Relaxed structures: Au3CdPb

In Au3CdPb, a fraction x of the Pb atoms was replaced by Sn. Every composition used one cell of 15 atoms with 3 of these sites, and the atoms and the lattice relaxed.

Au3CdPb (P3m1), relaxed in revPBE (SIESTA):
{"group": "P3m1", "cell": {"a": 4.788, "c": 6.01}, "sites": [["Au", "1a", 0, 0, 0.8381], ["Au", "1b", "1/3", "2/3", 0.0314], ["Au", "1c", "2/3", "1/3", 0.153], ["Cd", "1a", 0, 0, 0.328], ["Pb", "1c", "2/3", "1/3", 0.6495]]}

Au9Cd3SnPb2 (R3), unstable to distortion according to a learned potential, relaxed in revPBE (SIESTA):
{"group": "R3", "cell": {"a": 8.277, "c": 17.813}, "sites": [["Au", "3a", 0, 0, 0.0577], ["Au", "3a", 0, 0, 0.3813], ["Au", "3a", 0, 0, 0.7191], ["Au", "9b", 0.002, 0.3227, 0.2772], ["Au", "9b", 0.0075, 0.6724, 0.6761], ["Cd", "9b", 0.0002, 0.3352, 0.1095], ["Pb", "3a", 0, 0, 0.5491], ["Pb", "3a", 0, 0, 0.8872], ["Sn", "3a", 0, 0, 0.2169]]}

Au9Cd3Sn2Pb (R3), unstable to distortion according to a learned potential, relaxed in revPBE (SIESTA):
{"group": "R3", "cell": {"a": 8.253, "c": 17.635}, "sites": [["Au", "3a", 0, 0, 0.0537], ["Au", "3a", 0, 0, 0.3821], ["Au", "3a", 0, 0, 0.7268], ["Au", "9b", 0.0018, 0.6751, 0.675], ["Au", "9b", 0.0136, 0.3359, 0.9423], ["Cd", "9b", 0.0031, 0.3355, 0.1095], ["Pb", "3a", 0, 0, 0.5536], ["Sn", "3a", 0, 0, 0.2153], ["Sn", "3a", 0, 0, 0.888]]}

Au3CdSn (P3m1), relaxed in PBEsol (VASP):
{"group": "P3m1", "cell": {"a": 4.58, "c": 5.686}, "sites": [["Au", "1a", 0, 0, 0.8178], ["Au", "1b", "1/3", "2/3", 0.0143], ["Au", "1c", "2/3", "1/3", 0.1771], ["Cd", "1a", 0, 0, 0.3261], ["Sn", "1c", "2/3", "1/3", 0.6647]]}

Au3CdSn (P3m1), relaxed in revPBE (SIESTA):
{"group": "P3m1", "cell": {"a": 4.748, "c": 5.826}, "sites": [["Au", "1a", 0, 0, 0.8239], ["Au", "1b", "1/3", "2/3", 0.0195], ["Au", "1c", "2/3", "1/3", 0.1669], ["Cd", "1a", 0, 0, 0.3294], ["Sn", "1c", "2/3", "1/3", 0.6603]]}
